Relaxed structures: SnTeS4

Sheets with different numbers of (100) layers were taken from layered SnTeS4, stacked as in the bulk. Indices refer to the conventional cell of the ordered crystal (P2/m). Each sheet stands free in vacuum, and its atoms and in-plane lattice relaxed.

SnTeS4 (P2/m), relaxed in rVV10 (our DFT code):
{"group": "P2/m", "cell": {"a": 5.817, "b": 3.807, "c": 6.617, "beta": 90.14}, "sites": [["S", "2m", 0.2668, 0, 0.6778], ["S", "2n", 0.259, 0.5, 0.157], ["Sn", "1a", 0, 0, 0], ["Te", "1f", 0, 0.5, 0.5]]}

SnTeS4 (P2/m), relaxed in r2SCAN+D3(BJ)-ATM (our DFT code):
{"group": "P2/m", "cell": {"a": 5.99, "b": 3.726, "c": 6.483, "beta": 90.0}, "sites": [["S", "2m", 0.2541, 0, 0.6785], ["S", "2n", 0.2467, 0.5, 0.156], ["Sn", "1a", 0, 0, 0], ["Te", "1f", 0, 0.5, 0.5]]}

A sheet of SnTeS4 (P2/m), 1 layer, relaxed in HSE06+D3 (VASP):
6
Lattice="3.7047 0 0 0 6.4456 0 0 0 16.1042" pbc="T T F"
S 0 4.367 6.548
S 1.852 1.01 6.585
Sn 0 0 8.052
Te 1.852 3.223 8.052
S 1.852 5.436 9.519
S 0 2.079 9.556

A sheet of SnTeS4 (P2/m), 1 layer, relaxed in rVV10 (our DFT code):
6
Lattice="3.7894 0 0 0 6.5832 0 0 0 16.1042" pbc="T T F"
S 1.895 1.026 6.54
S 0 4.465 6.501
Sn 0 0 8.052
Te 1.895 3.292 8.052
S 0 2.118 9.603
S 1.895 5.557 9.565

A sheet of SnTeS4 (P2/m), 1 layer, relaxed in r2SCAN+D3(BJ) (our DFT code):
6
Lattice="3.7211 0 0 0 6.4745 0 0 0 16.1042" pbc="T T F"
S 0 4.396 6.53
S 1.861 1.008 6.571
Sn 0 0 8.052
Te 1.861 3.237 8.052
S 1.861 5.466 9.534
S 0 2.079 9.574

A sheet of SnTeS4 (P2/m), 1 layer, relaxed in r2SCAN+D3(BJ)-ATM (our DFT code):
6
Lattice="3.7214 0 0 0 6.476 0 0 0 16.1042" pbc="T T F"
S 0 4.397 6.531
S 1.861 1.008 6.571
Sn 0 0 8.052
Te 1.861 3.238 8.052
S 1.861 5.468 9.533
S 0 2.079 9.573

A sheet of SnTeS4 (P2/m), 2 layers, relaxed in HSE06+D3 (VASP):
12
Lattice="3.705 0 0 0 6.4454 0 0 0 21.9233" pbc="T T F"
S 1.852 1.023 6.437
S 0 4.379 6.401
Sn 0 0.014 7.902
Te 1.852 3.237 7.906
S 0 2.093 9.408
S 1.852 5.448 9.368
S 0 4.372 12.516
S 1.852 1.017 12.555
Sn 0 0.005 14.021
Te 1.852 3.227 14.018
S 0 2.086 15.522
S 1.852 5.442 15.486

A sheet of SnTeS4 (P2/m), 2 layers, relaxed in rVV10 (our DFT code):
12
Lattice="3.797 0 0 0 6.5978 0 0 0 21.9233" pbc="T T F"
S 1.898 1.038 6.521
S 0 4.49 6.483
Sn 0 0.016 8.031
Te 1.898 3.316 8.031
S 1.898 5.575 9.542
S 0 2.143 9.586
S 0 4.474 12.337
S 1.898 1.042 12.381
Sn 0 0.003 13.893
Te 1.898 3.301 13.892
S 0 2.128 15.44
S 1.898 5.58 15.402

A sheet of SnTeS4 (P2/m), 2 layers, relaxed in r2SCAN+D3(BJ) (our DFT code):
12
Lattice="3.7218 0 0 0 6.4761 0 0 0 21.9233" pbc="T T F"
S 1.861 1.021 6.501
S 0 4.411 6.462
Sn 0 0.016 7.981
Te 1.861 3.254 7.984
S 0 2.096 9.507
S 1.861 5.478 9.461
S 0 4.399 12.417
S 1.861 1.017 12.462
Sn 0 0.003 13.942
Te 1.861 3.241 13.939
S 1.861 5.475 15.422
S 0 2.085 15.461

A sheet of SnTeS4 (P2/m), 2 layers, relaxed in r2SCAN+D3(BJ)-ATM (our DFT code):
12
Lattice="3.7237 0 0 0 6.4792 0 0 0 21.9233" pbc="T T F"
S 0 4.413 6.438
S 1.862 1.021 6.477
Sn 0 0.016 7.957
Te 1.862 3.256 7.96
S 1.862 5.482 9.436
S 0 2.096 9.482
S 0 4.402 12.441
S 1.862 1.017 12.487
Sn 0 0.003 13.967
Te 1.862 3.243 13.964
S 1.862 5.477 15.446
S 0 2.086 15.485

A sheet of SnTeS4 (P2/m), 4 layers, relaxed in HSE06+D3 (VASP):
24
Lattice="3.705 0 0 0 6.4452 0 0 0 33.5615" pbc="T T F"
S 1.853 1.038 6.137
S 0 4.394 6.102
Sn 0 0.03 7.602
Te 1.853 3.253 7.605
S 0 2.108 9.107
S 1.853 5.463 9.067
S 0 4.392 12.227
S 1.853 1.037 12.266
Sn 0 0.027 13.73
Te 1.853 3.249 13.728
S 0 2.108 15.231
S 1.853 5.461 15.193
S 0 4.395 18.331
S 1.853 1.042 18.369
Sn 0 0.031 19.832
Te 1.853 3.254 19.833
S 0 2.111 21.335
S 1.853 5.466 21.296
S 1.853 1.04 24.494
S 0 4.395 24.454
Sn 0 0.028 25.959
Te 1.853 3.25 25.956
S 1.853 5.465 27.425
S 0 2.109 27.46

A sheet of SnTeS4 (P2/m), 4 layers, relaxed in rVV10 (our DFT code):
24
Lattice="3.8022 0 0 0 6.6087 0 0 0 33.5615" pbc="T T F"
S 1.901 1.049 6.53
S 0 4.508 6.493
Sn 0 0.027 8.038
Te 1.901 3.332 8.038
S 1.901 5.594 9.547
S 0 2.157 9.591
S 0 4.501 12.318
S 1.901 1.06 12.363
Sn 0 0.026 13.87
Te 1.901 3.33 13.871
S 0 2.158 15.424
S 1.901 5.599 15.378
S 0 4.51 18.137
S 1.901 1.069 18.183
Sn 0 0.033 19.691
Te 1.901 3.338 19.691
S 0 2.167 21.244
S 1.901 5.608 21.199
S 1.901 1.074 24.015
S 0 4.511 23.97
Sn 0 0.032 25.524
Te 1.901 3.336 25.523
S 1.901 5.618 27.031
S 0 2.16 27.069
